Computed properties of LiAlSiO4 (I-4)

LiAlSiO4 was built from KAlSiO4 (I-4) by replacing K by Li.

Method
We optimised the atoms and lattice with plane-wave r2SCAN in VASP, keeping the symmetry. We then ran the hybrid HSE06 (Quantum ESPRESSO) on the result.

Computing times, on virtual CPUs of a shared Intel Xeon server
Method | k-points | One run
r2SCAN (VASP) | 7×7×7 | not given
SCAN+rVV10 (VASP) | 7×7×7 | not given
revTPSS (VASP) | 7×7×7 | not given
RS-DDH (VASP) | 4×4×4 | not given
HSE06 (Quantum ESPRESSO) | 4×4×4 | 6.9 min on 16 CPUs
RPA@r2SCAN (VASP) | n/a | not given
HSE06+BSE (VASP) | 7×7×7 | not given
One run is the wall time to compute the 7-atom cell from scratch, at fixed geometry with those k-points, plus any analysis of its bands, orbitals and charges, which differs between methods. One run of RS-DDH (VASP) leaves out the run for its permittivity. The time of a method with +BSE in its name includes its semilocal bands and screening, but not the run whose gap it borrows. The RPA's time for a cell covers about twenty starts of its program, on the primitive cell and several k-meshes, which count as one run.

For the thermal conductivity, force constants were fitted to randomly displaced supercells, with k-meshes of their own, for the phonons' Boltzmann equation with three-phonon, four-phonon and isotope scattering. The crystal is perfect, ordered and at its 0 K volume, and conduction and scattering by electrons are left out. With r2SCAN or PBEsol, half of about 90 measured crystals came within a fifth and nine in ten within a factor of 2, not counting the softest and most anharmonic, for which no value is given. Where no program gave Born charges under r2SCAN, PBEsol's were used, which in eleven tests changed a value by up to 4%. A learned potential lacks long-range dipole forces, and is typically 10 to 25% from DFT.

Structure
data_LiAlSiO4
_symmetry_space_group_name_H-M 'I-4'
_symmetry_Int_Tables_number 82
_cell_length_a 4.596
_cell_length_b 4.596
_cell_length_c 7.608
_cell_angle_alpha 90
_cell_angle_beta 90
_cell_angle_gamma 90
loop_
_atom_site_label
_atom_site_fract_x
_atom_site_fract_y
_atom_site_fract_z
O1 0.3262 0.2277 0.1243
Al1 0 0 0.5
Si1 0.5 0 0.25
Li1 0 0 0

Properties
Method | Band gap (eV) | Formation energy (eV/atom) | Volume per atom (Å³) | Mean lattice thermal conductivity at 300 K (W/(m K))
r2SCAN | 6.12 | −3.043 | 11.48 | 14.1
HSE06 | 7.14 | n/a | n/a | n/a

In r2SCAN the gap is indirect; the valence edge is mainly O p. The hybrid RS-DDH in the program VASP disagrees on the band gap, giving 9.21 eV. Excitons were added by the Bethe-Salpeter equation (HSE06+BSE, in VASP), on PBEsol bands moved rigidly to the gap of HSE06. In tests, such excitons' binding energies lay up to 35% above those of published calculations. The ions are held still. In a polar crystal their screening weakens the real binding, at times severalfold if it is well under 1 eV. The equation's k-mesh and limited bands can put its refractive index 5% off, or 10% near the absorption edge. HSE06's gap is often 1 to 3 eV too narrow in a wide-gap crystal, and about 1 eV in a thin film, which puts the excitons too low by as much, and an index up to 15% too high. In HSE06+BSE, the lowest direct exciton's binding energy is 1.20 eV, the lowest bright exciton's energy is 6.32 eV and the mean refractive index at 589 nm is 1.67. The binding energy counts from the smallest direct gap, and that exciton is bright.

Stability
At 0 K, PBEsol in the program VASP finds no imaginary vibration at the zone centre. The RPA's numerical error is about 5 meV per atom in a crystal with a clear gap and 15 in one without, or at times three times that, so it doesn't resolve smaller differences. In RPA@r2SCAN (VASP), at the r2SCAN geometry, this crystal's formation energy from the elements is −3.050 eV/atom.